Relaxed structures: CrFeB2

In CrFeB2, every Cr atom was replaced by Mn or Mo. Each began in the structure of CrFeB2, and the atoms and the lattice relaxed within its symmetry.

MoFeB2 (Pmc21), held on the lattice of CrFeB2, spin-polarized, relaxed in PBEsol (GPAW):
{"group": "Pmc2_1", "cell": {"a": 2.911, "b": 4.078, "c": 5.436}, "sites": [["B", "2a", 0, 0.3854, 0.0346], ["B", "2b", 0.5, 0.1707, 0.9706], ["Fe", "2b", 0.5, 0.3656, 0.3197], ["Mo", "2a", 0, 0.1238, 0.6752]]}
